Crystal record: Ga4Br7 (R-3m)

This crystal was modelled from In4Br7 (R-3m) by replacing In by Ga.

How was it computed?
The geometry is from r2SCAN (VASP, 450 eV cutoff) under symmetry constraints. Single-point runs followed with the hybrid HSE06@PBE (GPAW). Values from PBEsol (GPAW) follow a separate relaxation.

Computing times, on virtual CPUs of a shared Intel Xeon server
Method | k-points | One run
r2SCAN (VASP) | 3×3×3 | not given
PBEsol (GPAW) | 3×3×3 | 5 min on 6 CPUs
MS2 (VASP) | 3×3×3 | not given
HSE06@PBE (GPAW) | 2×2×2 | 5.9 min on 6 CPUs
One run is the wall time to compute the 22-atom cell from scratch, at fixed geometry with those k-points, plus any analysis of its bands, orbitals and charges, which differs between methods.

A machine-learned potential finds that this structure, once disturbed, distorts and gains at least 19 meV per atom. The formation energy's elemental references include the Br2 molecule.

Where are the atoms?
data_Ga4Br7
_symmetry_space_group_name_H-M 'R-3m'
_symmetry_Int_Tables_number 166
_cell_length_a 7.361
_cell_length_b 7.361
_cell_length_c 44.959
_cell_angle_alpha 90
_cell_angle_beta 90
_cell_angle_gamma 120
loop_
_atom_site_label
_atom_site_fract_x
_atom_site_fract_y
_atom_site_fract_z
Br1 0.0099 0.5049 0.1334
Br2 0.323 0.1615 0.058
Br3 0 0 0.3452
Ga1 0 0 0.1563
Ga2 0 0 0.2934
Ga3 0 0 0.417
Ga4 0 0 0.5
Ga5 0 0 0

What does the calculation predict?
Property | r2SCAN | HSE06@PBE | PBEsol
Band gap (eV) | 2.40 | 2.87 | 1.80
Formation energy (eV/atom) | −0.861 | n/a | −0.788
Volume per atom (Å³) | 31.96 | n/a | 30.35
Harmonic-mean electron mass (m_e) | 0.588 | n/a | n/a
Harmonic-mean hole mass (m_e) | 2.47 | n/a | n/a

In r2SCAN the valence edge is mainly Br p and Ga s; the conduction edge is mainly Ga s and Br p. Local-orbital LDA in the program CP2K disagrees on the harmonic-mean hole mass, giving 1.76 m_e.

What is known of its stability?
At 0 K, the machine-learned potential PET-MAD-S 1.6 finds it unstable, with imaginary vibration at the zone centre (down to 32i cm⁻¹).